Relaxed structures: ScAlN2

A uniaxial stress strained ScAlN2 along [100]. Positive strain is tensile. Indices refer to the conventional cell of the ordered crystal (C2/m). On the cubic axes of the simpler crystal in which Al and Sc aren't told apart, [100] is of the type <332>. The atoms and the rest of the lattice relaxed, so that the only stress is the imposed one.

ScAlN2 (C2/m), relaxed in TM (VASP):
{"group": "C2/m", "cell": {"a": 10.065, "b": 3.034, "c": 5.288, "beta": 99.49}, "sites": [["Al", "4i", 0.1273, 0, 0.3783], ["N", "2a", 0, 0, 0], ["N", "2d", 0, 0.5, 0.5], ["N", "4i", 0.2436, 0.5, 0.2716], ["Sc", "4i", 0.1252, 0.5, 0.8681]]}

ScAlN2 (C2/m), -1% uniaxial strain along [100], relaxed in r2SCAN (VASP):
{"group": "C2/m", "cell": {"a": 9.964, "b": 3.034, "c": 5.304, "beta": 99.4}, "sites": [["Al", "4i", 0.128, 0, 0.3798], ["N", "2a", 0, 0, 0], ["N", "2d", 0, 0.5, 0.5], ["N", "4i", 0.2438, 0.5, 0.2719], ["Sc", "4i", 0.1249, 0.5, 0.868]]}

ScAlN2 (C2/m), -1% uniaxial strain along [100], relaxed in PBEsol (Quantum ESPRESSO):
{"group": "C2/m", "cell": {"a": 9.928, "b": 3.025, "c": 5.271, "beta": 99.3}, "sites": [["Al", "4i", 0.127, 0, 0.3778], ["N", "2a", 0, 0, 0], ["N", "2d", 0, 0.5, 0.5], ["N", "4i", 0.2444, 0.5, 0.2694], ["Sc", "4i", 0.1253, 0.5, 0.868]]}

ScAlN2 (C2/m), -1% uniaxial strain along [100], relaxed in TM (VASP):
{"group": "C2/m", "cell": {"a": 9.964, "b": 3.036, "c": 5.3, "beta": 99.33}, "sites": [["Al", "4i", 0.1272, 0, 0.3789], ["N", "2a", 0, 0, 0], ["N", "2d", 0, 0.5, 0.5], ["N", "4i", 0.2435, 0.5, 0.2719], ["Sc", "4i", 0.1254, 0.5, 0.8677]]}

ScAlN2 (C2/m), +1% uniaxial strain along [100], relaxed in r2SCAN (VASP):
{"group": "C2/m", "cell": {"a": 10.166, "b": 3.031, "c": 5.281, "beta": 99.79}, "sites": [["Al", "4i", 0.1283, 0, 0.3784], ["N", "2a", 0, 0, 0], ["N", "2d", 0, 0.5, 0.5], ["N", "4i", 0.2439, 0.5, 0.2713], ["Sc", "4i", 0.1246, 0.5, 0.8685]]}

ScAlN2 (C2/m), +1% uniaxial strain along [100], relaxed in PBEsol (Quantum ESPRESSO):
{"group": "C2/m", "cell": {"a": 10.128, "b": 3.021, "c": 5.248, "beta": 99.66}, "sites": [["Al", "4i", 0.1271, 0, 0.3768], ["N", "2a", 0, 0, 0], ["N", "2d", 0, 0.5, 0.5], ["N", "4i", 0.2445, 0.5, 0.2689], ["Sc", "4i", 0.1251, 0.5, 0.8686]]}

ScAlN2 (C2/m), +1% uniaxial strain along [100], relaxed in TM (VASP):
{"group": "C2/m", "cell": {"a": 10.166, "b": 3.032, "c": 5.276, "beta": 99.68}, "sites": [["Al", "4i", 0.1274, 0, 0.3779], ["N", "2a", 0, 0, 0], ["N", "2d", 0, 0.5, 0.5], ["N", "4i", 0.2437, 0.5, 0.2713], ["Sc", "4i", 0.1251, 0.5, 0.8688]]}

ScAlN2 (C2/m), +2% uniaxial strain along [100], relaxed in r2SCAN (VASP):
{"group": "C2/m", "cell": {"a": 10.266, "b": 3.03, "c": 5.272, "beta": 100.03}, "sites": [["Al", "4i", 0.1285, 0, 0.3778], ["N", "2a", 0, 0, 0], ["N", "2d", 0, 0.5, 0.5], ["N", "4i", 0.244, 0.5, 0.2711], ["Sc", "4i", 0.1244, 0.5, 0.8687]]}

ScAlN2 (C2/m), +2% uniaxial strain along [100], relaxed in PBEsol (Quantum ESPRESSO):
{"group": "C2/m", "cell": {"a": 10.229, "b": 3.019, "c": 5.238, "beta": 99.88}, "sites": [["Al", "4i", 0.1272, 0, 0.3763], ["N", "2a", 0, 0, 0], ["N", "2d", 0, 0.5, 0.5], ["N", "4i", 0.2446, 0.5, 0.2687], ["Sc", "4i", 0.125, 0.5, 0.869]]}

ScAlN2 (C2/m), +2% uniaxial strain along [100], relaxed in TM (VASP):
{"group": "C2/m", "cell": {"a": 10.266, "b": 3.03, "c": 5.267, "beta": 99.9}, "sites": [["Al", "4i", 0.1276, 0, 0.3775], ["N", "2a", 0, 0, 0], ["N", "2d", 0, 0.5, 0.5], ["N", "4i", 0.2438, 0.5, 0.2711], ["Sc", "4i", 0.125, 0.5, 0.8694]]}

ScAlN2 (C2/m), +2% uniaxial strain along [100], relaxed in WC (SIESTA):
{"group": "C2/m", "cell": {"a": 10.261, "b": 3.03, "c": 5.25, "beta": 99.89}, "sites": [["Al", "4i", 0.1269, 0, 0.3761], ["N", "2a", 0, 0, 0], ["N", "2d", 0, 0.5, 0.5], ["N", "4i", 0.2448, 0.5, 0.2678], ["Sc", "4i", 0.1251, 0.5, 0.8693]]}

ScAlN2 (C2/m), +2% uniaxial strain along [100], other dimensions held, relaxed in r2SCAN (VASP):
{"group": "C2/m", "cell": {"a": 10.266, "b": 3.032, "c": 5.295, "beta": 99.77}, "sites": [["Al", "4i", 0.1287, 0, 0.3783], ["N", "2a", 0, 0, 0], ["N", "2d", 0, 0.5, 0.5], ["N", "4i", 0.2439, 0.5, 0.2711], ["Sc", "4i", 0.1243, 0.5, 0.8684]]}

ScAlN2 (C2/m), +2% uniaxial strain along [100], other dimensions held, relaxed in PBEsol (Quantum ESPRESSO):
{"group": "C2/m", "cell": {"a": 10.229, "b": 3.023, "c": 5.262, "beta": 99.65}, "sites": [["Al", "4i", 0.1274, 0, 0.3766], ["N", "2a", 0, 0, 0], ["N", "2d", 0, 0.5, 0.5], ["N", "4i", 0.2445, 0.5, 0.2686], ["Sc", "4i", 0.1249, 0.5, 0.8686]]}

ScAlN2 (C2/m), +2% uniaxial strain along [100], other dimensions held, relaxed in TM (VASP):
{"group": "C2/m", "cell": {"a": 10.266, "b": 3.034, "c": 5.291, "beta": 99.67}, "sites": [["Al", "4i", 0.1278, 0, 0.3779], ["N", "2a", 0, 0, 0], ["N", "2d", 0, 0.5, 0.5], ["N", "4i", 0.2436, 0.5, 0.2711], ["Sc", "4i", 0.1248, 0.5, 0.8688]]}
